Relaxed structures: Mo7CrN8

In Mo7CrN8, one N atom in 16 (site 5 of 6) was replaced by C, O or F. All runs used one cell of 32 atoms, in which the atoms and the lattice relaxed.

C substituting for N (site 5 of 6) in Mo7CrN8 (Cm), 1 in 16, relaxed in PBE:
32
Lattice="-5.7257 0 0 2.8628 4.9629 -0.0015 0 0.016 -11.192" pbc="T T T"
Mo 0 4.919 -11.171
Mo 0 0.121 -11.123
Mo -1.33 2.46 -11.129
Mo 1.33 2.46 -11.129
N -2.863 3.314 -9.84
N -4.275 0.837 -9.684
N -1.451 0.837 -9.684
N 0 3.355 -9.683
Cr -2.863 0.128 -8.388
Mo -4.192 2.527 -8.329
Mo -1.533 2.527 -8.329
Mo -2.863 4.853 -8.33
N 0 1.664 -7.037
N -1.403 4.156 -6.951
N 1.403 4.156 -6.951
C -2.863 1.63 -6.936
Mo 0 4.95 -5.583
Mo 0 0.107 -5.531
Mo -1.367 2.417 -5.542
Mo 1.367 2.417 -5.542
N -2.863 3.304 -4.244
N -4.273 0.822 -4.09
N -1.453 0.822 -4.09
N 0 3.349 -4.03
Cr -2.863 0.112 -2.805
Mo -4.182 2.517 -2.741
Mo -1.544 2.517 -2.741
Mo -2.863 4.839 -2.735
N 0 1.651 -1.452
N -1.411 4.15 -1.354
N 1.411 4.15 -1.354
N -2.863 1.625 -1.322

O substituting for N (site 5 of 6) in Mo7CrN8 (Cm), 1 in 16, spin-polarized, relaxed in PBE:
32
Lattice="-5.7081 0 0 2.854 4.9681 0.0143 0 -0.0195 -11.2449" pbc="T T T"
Mo 0 0.087 -11.18
Mo -1.352 2.406 -11.19
Mo 1.352 2.406 -11.19
Mo 0 4.883 -11.227
N -2.854 3.304 -9.894
N -4.244 0.787 -9.724
N -1.464 0.787 -9.724
N 0 3.265 -9.711
Cr 0 4.805 -8.525
Mo -4.222 2.551 -8.39
Mo -1.486 2.551 -8.39
Mo -2.854 4.846 -8.362
N 0 1.661 -7.067
N -1.394 4.16 -6.973
N 1.394 4.16 -6.973
O -2.854 1.675 -6.798
Mo 0 0.099 -5.552
Mo 0 4.832 -5.552
Mo -1.289 2.512 -5.527
Mo 1.289 2.512 -5.527
N -2.854 3.314 -4.254
N -4.26 0.829 -4.118
N -1.449 0.829 -4.118
N 0 3.34 -4.044
Cr -2.854 0.154 -2.795
Mo -4.16 2.487 -2.742
Mo -1.548 2.487 -2.742
Mo -2.854 4.838 -2.738
N 0 1.641 -1.457
N -1.408 4.146 -1.361
N 1.408 4.146 -1.361
N -2.854 1.607 -1.316

F substituting for N (site 5 of 6) in Mo7CrN8 (Cm), 1 in 16, spin-polarized, relaxed in PBE:
32
Lattice="-5.7238 0 0 2.8619 4.9812 0.0024 0 0.0073 -11.3189" pbc="T T T"
Mo 0 0.11 -11.259
Mo -1.373 2.437 -11.29
Mo 1.373 2.437 -11.29
N -2.862 3.331 -9.946
N 0 3.355 -9.852
N -4.278 0.831 -9.796
N -1.446 0.831 -9.796
Cr 0 4.893 -8.653
Mo -1.37 2.627 -8.522
Mo 1.37 2.627 -8.522
Mo -2.862 4.864 -8.422
N 0 1.675 -7.091
N -1.388 4.17 -7.007
N 1.388 4.17 -7.007
F -2.862 1.655 -6.747
Mo 0 0.094 -5.591
Mo -1.263 2.529 -5.529
Mo 1.263 2.529 -5.529
Mo 0 4.795 -5.543
N -2.862 3.32 -4.284
N -4.274 0.828 -4.145
N -1.45 0.828 -4.145
N 0 3.343 -4.066
Cr -2.862 0.162 -2.802
Mo -4.169 2.491 -2.761
Mo -1.555 2.491 -2.761
Mo -2.862 4.852 -2.767
N 0 1.641 -1.468
N -1.409 4.159 -1.387
N 1.409 4.159 -1.387
N -2.862 1.622 -1.347
Mo 0 4.946 -0.014
